PbGaSiH (P3m1)

This crystal was modelled from SrGaSiH (P3m1) by replacing Sr by Pb.

Method
PBEsol: plane-wave DFT (Quantum ESPRESSO), gave the structure
PET-OMat-S: machine-learned potential, relaxed for itself
r2SCAN: meta-GGA DFT (GPAW), relaxed for itself
PBE: plane-wave DFT (VASP), relaxed for itself

Computing times, on virtual CPUs of a shared server
Method | k-points | One run
PBEsol (Quantum ESPRESSO) | 11×11×8 | 2.7 min on 2 CPUs
PBE (VASP) | 11×11×8 | not given
r2SCAN (GPAW) | 11×11×8 | not given
HSE06 (VASP) | 6×6×5 | not given
PET-OMat-S | n/a | under 1 s on 1 CPU
One run is the wall time to compute the 4-atom cell from scratch, at fixed geometry with those k-points, plus any analysis of its bands, orbitals and charges, which differs between methods.

The density of states is a broadened average over interpolated bands, and can be 20% or more from the value at the Fermi level itself. The Fermi velocity is from interpolated bands, which at times puts it 10 to 20% too low.

Structure
The crystal is trigonal (P3m1). Its primitive cell in POSCAR format:
PbGaSiH
1.0
4.1264 0 0
-2.0632 3.5736 0
0 0 4.8242
H Si Ga Pb
1 1 1 1
Direct
0.6667 0.3333 0.9103
0.3333 0.6667 0.4161
0.6667 0.3333 0.5523
0 0 0.0182

Properties
Property | PBEsol | PET-OMat-S | r2SCAN | PBE
Formation energy (eV/atom) | 0.230 | 0.242 | 0.278 | 0.269
Volume per atom (Å³) | 17.78 | 19.94 | 19.06 | 19.03
Density of states at E_F (states/eV per atom) | 0.15 | n/a | 0.24 | 0.22
Highest phonon at Γ (cm⁻¹) | 1153 | 1227 | n/a | n/a
Mean Fermi velocity (10⁵ m/s) | 6.4 | n/a | 5.5 | 5.6

It has no band gap in PBEsol, and the states at the Fermi level are mainly Si p and Pb p.

Stability
At 0 K, PBEsol finds it unstable, with imaginary vibration at the zone centre (down to 32i cm⁻¹). In PBEsol it is unstable against its elements.